Relaxed structures: TaNbO4

A uniaxial stress strained TaNbO4 along [010]. Positive strain is tensile. Indices refer to the conventional cell of the ordered crystal (Pmmm). On the tetragonal axes of the simpler crystal in which Nb and Ta aren't told apart, [010] is of the type <110>. The atoms and the rest of the lattice relaxed, so that the only stress is the imposed one.

TaNbO4 (Pmmm), -0.5% uniaxial strain along [010], relaxed in r2SCAN (VASP):
{"group": "Pmmm", "cell": {"a": 2.89, "b": 6.967, "c": 7.005}, "sites": [["Nb", "1a", 0, 0, 0], ["Nb", "1f", 0.5, 0.5, 0], ["O", "2m", 0, 0.286, 0], ["O", "2n", 0, 0.213, 0.5], ["O", "2s", 0.5, 0, 0.2175], ["O", "2t", 0.5, 0.5, 0.2908], ["Ta", "1d", 0.5, 0, 0.5], ["Ta", "1g", 0, 0.5, 0.5]]}

TaNbO4 (Pmmm), -0.5% uniaxial strain along [010], relaxed in PBEsol (Quantum ESPRESSO):
{"group": "Pmmm", "cell": {"a": 2.881, "b": 6.929, "c": 6.962}, "sites": [["Nb", "1a", 0, 0, 0], ["Nb", "1f", 0.5, 0.5, 0], ["O", "2m", 0, 0.288, 0], ["O", "2n", 0, 0.2113, 0.5], ["O", "2s", 0.5, 0, 0.2159], ["O", "2t", 0.5, 0.5, 0.2928], ["Ta", "1d", 0.5, 0, 0.5], ["Ta", "1g", 0, 0.5, 0.5]]}

TaNbO4 (Pmmm), +0.5% uniaxial strain along [010], relaxed in r2SCAN (VASP):
{"group": "Pmmm", "cell": {"a": 2.874, "b": 7.011, "c": 7.037}, "sites": [["Nb", "1a", 0, 0, 0], ["Nb", "1d", 0.5, 0, 0.5], ["O", "2o", 0.5, 0.2178, 0], ["O", "2p", 0.5, 0.2904, 0.5], ["O", "2q", 0, 0, 0.2848], ["O", "2r", 0, 0.5, 0.2139], ["Ta", "1f", 0.5, 0.5, 0], ["Ta", "1g", 0, 0.5, 0.5]]}

TaNbO4 (Pmmm), +0.5% uniaxial strain along [010], relaxed in PBEsol (Quantum ESPRESSO):
{"group": "Pmmm", "cell": {"a": 2.866, "b": 6.969, "c": 6.999}, "sites": [["Nb", "1a", 0, 0, 0], ["Nb", "1d", 0.5, 0, 0.5], ["O", "2o", 0.5, 0.2162, 0], ["O", "2p", 0.5, 0.2923, 0.5], ["O", "2q", 0, 0, 0.2873], ["O", "2r", 0, 0.5, 0.2124], ["Ta", "1f", 0.5, 0.5, 0], ["Ta", "1g", 0, 0.5, 0.5]]}

TaNbO4 (Pmmm), +1% uniaxial strain along [010], relaxed in r2SCAN (VASP):
{"group": "Pmmm", "cell": {"a": 2.868, "b": 7.012, "c": 7.072}, "sites": [["Nb", "1a", 0, 0, 0], ["Nb", "1d", 0.5, 0, 0.5], ["O", "2o", 0.5, 0.2179, 0], ["O", "2p", 0.5, 0.2902, 0.5], ["O", "2q", 0, 0, 0.2844], ["O", "2r", 0, 0.5, 0.2143], ["Ta", "1f", 0.5, 0.5, 0], ["Ta", "1g", 0, 0.5, 0.5]]}

TaNbO4 (Pmmm), +1% uniaxial strain along [010], relaxed in PBEsol (Quantum ESPRESSO):
{"group": "Pmmm", "cell": {"a": 2.859, "b": 6.971, "c": 7.034}, "sites": [["Nb", "1a", 0, 0, 0], ["Nb", "1d", 0.5, 0, 0.5], ["O", "2o", 0.5, 0.2163, 0], ["O", "2p", 0.5, 0.2921, 0.5], ["O", "2q", 0, 0, 0.287], ["O", "2r", 0, 0.5, 0.2128], ["Ta", "1f", 0.5, 0.5, 0], ["Ta", "1g", 0, 0.5, 0.5]]}

TaNbO4 (Pmmm), +1% uniaxial strain along [010], other dimensions held, relaxed in r2SCAN (VASP):
{"group": "Pmmm", "cell": {"a": 2.882, "b": 7.008, "c": 7.072}, "sites": [["Nb", "1a", 0, 0, 0], ["Nb", "1d", 0.5, 0, 0.5], ["O", "2o", 0.5, 0.2176, 0], ["O", "2p", 0.5, 0.2908, 0.5], ["O", "2q", 0, 0, 0.2848], ["O", "2r", 0, 0.5, 0.2139], ["Ta", "1f", 0.5, 0.5, 0], ["Ta", "1g", 0, 0.5, 0.5]]}

TaNbO4 (Pmmm), +1% uniaxial strain along [010], other dimensions held, relaxed in PBEsol (Quantum ESPRESSO):
{"group": "Pmmm", "cell": {"a": 2.873, "b": 6.965, "c": 7.034}, "sites": [["Nb", "1a", 0, 0, 0], ["Nb", "1d", 0.5, 0, 0.5], ["O", "2o", 0.5, 0.2159, 0], ["O", "2p", 0.5, 0.2927, 0.5], ["O", "2q", 0, 0, 0.2874], ["O", "2r", 0, 0.5, 0.2123], ["Ta", "1f", 0.5, 0.5, 0], ["Ta", "1g", 0, 0.5, 0.5]]}
